Computed properties of Ga2Ge (I4/mcm)

This crystal was derived from Hf2Ge (I4/mcm) by replacing Hf by Ga.

Structure relaxed by PBEsol in our DFT code. Relaxed separately: the machine-learned potential MACE-MPA-0.

Computing times, on virtual CPUs of a shared Intel Xeon (Granite Rapids) server
Method | k-points | One run
PBEsol (our DFT code) | 9×9×9 | 54 s on 1 CPU
SCAN (VASP) | 9×9×9 | not given
MACE-MPA-0 | n/a | under 1 s on 1 CPU
One run is the wall time to compute the 6-atom cell from scratch, at fixed geometry with those k-points, plus any analysis of its bands, orbitals and charges, which differs between methods.

The cell's proportions changed by 28% as it relaxed. The plasma energy is the unscreened one, from the bands' slopes on the Fermi surface, which was sampled on a fine grid of its own, and not on the k-mesh. It is not the plasmon's energy, which is shifted by transitions between bands. Among metals that have been measured, Drude fits to optical data mostly come within 10% of such values for simple and noble metals. They are up to about 40% lower for transition metals and their compounds, and lower still for strongly correlated ones. The mean over directions is a root mean square. The product ρλ of resistivity and mean free path follows from the Fermi surface alone, which was sampled on a fine grid of its own, and not on the k-mesh. It assumes one mean free path λ for all electrons, and gives neither ρ nor λ by itself. The smaller it is, the less resistivity a thin film's or wire's surfaces add. As a guide to real films it is rough: among metals that have been measured, fits to resistivity against thickness match it for some, and are larger for most, at times tenfold. The mean over directions is a harmonic one.

{"space_group": "I4/mcm (No. 140)", "abc_angstrom": [6.029, 6.029, 6.226], "angles": [90, 90, 90], "sites": [["Ge", "4a", 0, 0, 0.25], ["Ga", "8h", 0.3478, 0.1522, 0]]}

Property | PBEsol | MACE-MPA-0
Formation energy (eV/atom) | 0.116 | 0.100
Volume per atom (Å³) | 18.86 | 19.92
Drude plasma energy (mean over directions), in eV | 8.57 | n/a
Resistivity times mean free path, ρλ (mean over directions), in 10⁻¹⁶ Ω m² | 8.05 | n/a

It has no band gap in PBEsol, and the states at the Fermi level are mainly Ga p and Ge p.

At 0 K, PBEsol finds an imaginary vibration in a supercell of 48 atoms, which may only come from too few k-points. In PBEsol it is unstable against its elements.